Tetragonal CrFePt2 from first principles

CrFePt2 was derived from MnFeNi2 (Cmmm; itself made from NiMn by substitution) by replacing Ni by Pt, then replacing Mn by Cr.

We optimised the atoms and lattice with plane-wave PBEsol in VASP, keeping the symmetry. We then ran r2SCAN (VASP) on the result. For comparison we relaxed it with the machine-learned potential PET-OMat-S.

Computing times, on virtual CPUs of a shared server
Method | k-points | One run
PBEsol (VASP) | 10×10×5 | 2.7 min on 4 CPUs
r2SCAN (VASP) | 10×10×5 | 14 min on 4 CPUs
PET-OMat-S | n/a | under 1 s on 1 CPU
One run is the wall time to compute the 8-atom cell from scratch, at fixed geometry with those k-points, plus any analysis of its bands, orbitals and charges, which differs between methods.

The density of states is a broadened average over interpolated bands, and can be 20% or more from the value at the Fermi level itself. Bulk CrFePt2 was computed with one antiparallel order, which can lower its symmetry. At its relaxed geometry under PBEsol, the parallel order ends about 210 meV per magnetic atom higher, and no other order was tried.

The crystal is tetragonal (P4/mmm). Its 8-atom cell in JSON:
{"lattice_angstrom": [[2.6863, -2.6863, 0.0], [2.6863, 2.6863, 0.0], [0.0, 0.0, 7.4594]], "species": ["Cr", "Cr", "Fe", "Fe", "Pt", "Pt", "Pt", "Pt"], "fractional": [[0.5, 0.5, 0.0], [0.5, 0.5, 0.5], [0.0, 0.0, 0.0], [0.0, 0.0, 0.5], [0.0, 0.5, 0.25], [0.5, 0.0, 0.25], [0.0, 0.5, 0.75], [0.5, 0.0, 0.75]]}

Formation energy (eV/atom): PBEsol gives −0.209, PET-OMat-S gives −0.201
Volume per atom (Å³): PBEsol gives 13.46, PET-OMat-S gives 13.32
Bulk modulus (GPa): PET-OMat-S gives 165
Density of states within 0.4 eV of E_F (states/eV per atom): PBEsol gives 1.01, r2SCAN gives 0.77

It has no band gap in PBEsol, and the states at the Fermi level are mainly Cr d, Fe d and Pt d.

At 0 K, PET-OMat-S finds no imaginary vibration in a supercell of 32 atoms.